PdAuCu (I4mm)

PdAuCu was derived from PdAuAg (I4mm) by replacing Ag by Cu.

Method
r2SCAN: meta-GGA DFT (our DFT code), gave the structure
PBEsol: plane-wave DFT (our DFT code), relaxed for itself

Computing times, on virtual CPUs of a shared AMD EPYC server
Method | k-points | One run
r2SCAN (our DFT code) | 13×13×13 | 58 s on 1 CPU
PBEsol (our DFT code) | 13×13×13 | 34 s on 1 CPU
LAK (VASP) | 13×13×13 | not given
HSE06 (our DFT code) | 11×11×11 | 48 s on 6 CPUs
One run is the wall time to compute the 3-atom cell from scratch, at fixed geometry with those k-points, plus any analysis of its bands, orbitals and charges, which differs between methods.

The plasma energy is the unscreened one, from the bands' slopes on the Fermi surface, which was sampled on a fine grid of its own, and not on the k-mesh. It is not the plasmon's energy, which is shifted by transitions between bands. Among metals that have been measured, Drude fits to optical data mostly come within 10% of such values for simple and noble metals. They are up to about 40% lower for transition metals and their compounds, and lower still for strongly correlated ones. The mean over directions is a root mean square. Spin-orbit coupling can matter with Au: in tests on metals with 5d elements, it lowered the plasma energy by 5% typically and 17% at most. The resistivity is only the part that phonons cause in a perfect, ordered crystal, by the Boltzmann equation with harmonic phonons and no thermal expansion. In tests, half of 74 compounds measured 1.1 to 2 times r2SCAN's value, or 1.2 to 2.1 times PBEsol's, in part from their defects. A quarter measured more, carbides often several times as much, and a few about a third less than was computed. Spin-orbit coupling is left out, and can matter with Au: in tests with Ta, W, Re, Ir and Pt, leaving it out put the resistivity 4 to 36% low. The mean over directions is the inverse of the mean conductivity, and is near a polycrystal's value.

Structure
data_PdAuCu
_symmetry_space_group_name_H-M 'I4mm'
_symmetry_Int_Tables_number 107
_cell_length_a 2.894
_cell_length_b 2.894
_cell_length_c 10.47
_cell_angle_alpha 90
_cell_angle_beta 90
_cell_angle_gamma 90
loop_
_atom_site_label
_atom_site_fract_x
_atom_site_fract_y
_atom_site_fract_z
Pd1 0 0 0.0124
Cu1 0 0 0.6635
Au1 0 0 0.3246

Properties
Property | Method and value
Formation energy (eV/atom) | r2SCAN gives −0.122, PBEsol gives −0.106
Volume per atom (Å³) | r2SCAN gives 14.61, PBEsol gives 14.27
Resistivity from phonons at 300 K (mean over directions), in μΩ cm | r2SCAN gives 2.18, PBEsol gives 2.39
Drude plasma energy (mean over directions), in eV | r2SCAN gives 6.69, PBEsol gives 6.61

It has no band gap in r2SCAN. It has none in HSE06 either. LAK in the program VASP disagrees on the volume per atom, giving 15.87 Å³.

Stability
At 0 K, r2SCAN finds no imaginary vibration in a supercell of 375 atoms.